Relaxed structures: ScMo2Fe9

One point defect at a time was put into ScMo2Fe9: Fe vacancy (7-fold site); Mo vacancy; Sc-on-Mo antisite. The perfect cell has 36 atoms. Its lattice was held, and the atoms relaxed.

ScMo2Fe9 (R-3m), spin-polarized, relaxed in PBEsol:
{"group": "R-3m", "cell": {"a": 4.663, "c": 22.857}, "sites": [["Fe", "3b", 0, 0, 0.5], ["Fe", "6c", 0, 0, 0.3346], ["Fe", "18h", 0.0077, 0.5039, 0.9142], ["Mo", "6c", 0, 0, 0.1411], ["Sc", "3a", 0, 0, 0]]}

A neutral Fe vacancy (7-fold site) in ScMo2Fe9 (R-3m), 36-atom cell, spin-polarized, relaxed in PBEsol:
35
Lattice="6.9941 -4.0381 0 6.9941 4.0381 0 -2.3314 1.346 7.6191" pbc="T T T"
Fe 2.359 -1.362 0.007
Fe 6.987 -1.34 0.006
Fe 11.648 -1.343 0.006
Sc 0.001 -0.001 0.005
Sc 4.688 0.024 0.002
Sc 9.317 -0.033 0.002
Fe 5.786 -2.021 1.944
Fe 11.637 0.038 1.944
Fe 8.188 -2.038 1.954
Fe 2.331 0.018 1.959
Fe 6.996 0.024 1.963
Fe 3.477 2.005 1.963
Fe 5.858 2.004 1.954
Fe 8.145 2.01 1.959
Fe 3.496 -2.018 2.065
Mo -0.03 0.017 3.234
Mo 4.652 -0.006 3.238
Mo 9.325 0.012 3.238
Fe 6.984 -1.384 3.812
Fe 4.691 2.72 3.812
Fe 2.136 -1.233 3.933
Mo 4.619 -2.667 4.398
Mo 6.957 1.267 4.376
Mo 2.381 1.417 4.376
Fe 8.204 -0.662 5.645
Fe 0.14 1.205 5.632
Fe 4.676 1.302 5.645
Fe 6.021 3.315 5.632
Fe 5.75 -0.774 5.662
Fe 3.458 -0.639 5.673
Fe 9.276 1.363 5.673
Fe 3.545 3.483 5.662
Fe 2.299 -1.327 7.569
Fe 0.014 2.663 7.557
Fe 4.695 2.695 7.557

A neutral Mo vacancy in ScMo2Fe9 (R-3m), 36-atom cell, spin-polarized, relaxed in PBEsol:
35
Lattice="6.9941 -4.0381 0 6.9941 4.0381 0 -2.3314 1.346 7.6191" pbc="T T T"
Fe 6.994 -1.351 0.013
Fe 2.323 -1.341 0.024
Fe 4.667 2.695 0.013
Sc -0.002 0.001 0.051
Fe 3.513 -2.028 1.951
Fe 5.798 -2.023 1.983
Fe 8.191 -2.021 1.982
Fe 2.347 0.027 1.982
Fe 6.993 0.018 1.952
Fe 11.645 0.028 1.983
Fe 3.481 2.011 1.952
Fe 5.845 1.993 1.982
Fe 8.144 1.992 1.982
Mo 4.66 0.001 3.273
Mo 9.323 0.002 3.273
Fe 2.347 -1.355 3.813
Fe 6.992 -1.328 3.813
Fe 4.646 2.685 3.813
Mo 2.245 1.296 4.349
Mo 6.994 1.445 4.349
Mo 4.748 -2.741 4.354
Fe 1.136 -0.656 5.642
Fe 8.175 -0.639 5.64
Fe -0.002 1.315 5.649
Fe 4.641 1.316 5.64
Fe 5.854 3.382 5.649
Fe 3.534 -0.684 5.651
Fe 5.816 -0.645 5.652
Fe 9.353 1.32 5.651
Fe 3.467 3.362 5.652
Fe 6.989 -1.353 7.6
Fe 2.331 -1.346 7.6
Sc 2.333 1.347 7.61
Sc 6.994 1.344 7.61
Fe 4.667 2.7 7.6

A neutral Sc-on-Mo antisite in ScMo2Fe9 (R-3m), 36-atom cell, spin-polarized, relaxed in PBEsol:
36
Lattice="6.9941 -4.0381 0 6.9941 4.0381 0 -2.3314 1.346 7.6191" pbc="T T T"
Fe 6.996 -1.351 0.021
Fe 2.326 -1.343 0.033
Sc 4.669 0.003 0.001
Sc 9.326 -0.007 0.001
Fe 4.668 2.693 0.021
Fe 5.778 -1.98 1.939
Fe 8.211 -1.979 1.941
Fe 2.392 0.025 1.942
Fe 11.597 0.024 1.939
Fe 5.819 1.954 1.941
Fe 8.169 1.954 1.942
Fe 3.526 -2.036 1.966
Fe 6.993 0.032 1.965
Fe 3.469 2.004 1.965
Sc 0 0 3.215
Mo 4.663 -0.001 3.249
Mo 9.327 0 3.249
Fe 2.347 -1.355 3.811
Fe 6.994 -1.329 3.808
Fe 4.648 2.684 3.808
Mo 4.645 -2.682 4.411
Mo 6.994 1.325 4.416
Mo 2.349 1.356 4.416
Fe 1.145 -0.661 5.673
Fe 3.521 -0.651 5.658
Fe 5.799 -0.661 5.657
Fe 8.187 -0.663 5.656
Fe 0.001 1.321 5.676
Fe 4.668 1.317 5.656
Fe 9.318 1.315 5.658
Fe 3.471 3.385 5.657
Fe 5.851 3.377 5.676
Sc 4.656 -2.688 7.595
Fe 2.324 -1.342 7.59
Fe -0.003 2.68 7.591
Fe 4.672 2.701 7.591
